Computed properties of TiNbTa8Mo2 (P-1)

This crystal was derived from NbW4Mo (C2/m) by replacing W by Ta, then replacing 50% of the Nb by Ti in an ordered pattern.

The geometry is from r2SCAN (our DFT code, 500 eV cutoff) under symmetry constraints. Values from the hybrid HSE06 (our DFT code), PBEsol (our DFT code) and the machine-learned potential PET-OMat-S follow a separate relaxation.

Computing times, on virtual CPUs of a shared AMD EPYC server
Method | k-points | One run
r2SCAN (our DFT code) | 6×6×4 | 2.6 min on 1 CPU
r2SCAN (VASP) | 6×6×4 | not given
PBEsol (our DFT code) | 6×6×4 | 96 s on 1 CPU
OFR2 (VASP) | 6×6×4 | not given
r2SCAN (our DFT code, second run) | 6×6×4 | 86 s on 1 CPU
HSE06 (our DFT code) | 6×6×4 | 1.7 min on 6 CPUs
PET-OMat-S | n/a | under 1 s on 1 CPU
One run is the wall time to compute the 12-atom cell from scratch, at fixed geometry with those k-points, plus any analysis of its bands, orbitals and charges, which differs between methods.

HSE06 tends to make a metal's bands too wide and its moments too large, so a GGA is often nearer to measurement. The density of states is a broadened average over interpolated bands, and can be 20% or more from the value at the Fermi level itself.

Property | r2SCAN | HSE06 | PBEsol | PET-OMat-S
Formation energy (eV/atom) | −0.052 | −0.065 | −0.048 | −0.049
Volume per atom (Å³) | 17.52 | 17.54 | 17.12 | 17.74
Bulk modulus (GPa) | n/a | n/a | 206 | 185
Density of states within 0.4 eV of E_F (states/eV per atom) | 1.05 | 0.84 | 1.12 | n/a
Shear modulus (GPa) | n/a | n/a | 66 | 46
Debye temperature from elasticity (K) | n/a | n/a | 278 | 235

It has no band gap in r2SCAN. It has none in HSE06 either.

At 0 K, PBEsol finds no imaginary vibration at the zone centre.

The crystal is triclinic (P-1). Its primitive cell in extended XYZ format, in Å:
12
Lattice="4.9069 -2.3124 -0.001 1.6453 2.3009 4.6371 -3.254 -4.6203 4.6503" pbc="T T T"
Ti 0 0 0
Nb 1.649 -2.316 4.643
Mo 3.275 -2.32 2.326
Mo 0.023 -2.312 6.961
Ta 0.987 -0.012 3.103
Ta 1.002 -4.614 3.144
Ta 2.312 -4.62 6.183
Ta 2.296 -0.018 6.143
Ta -0.518 -4.64 5.52
Ta 4.389 -2.3 5.493
Ta 3.817 0.009 3.766
Ta -1.09 -2.331 3.793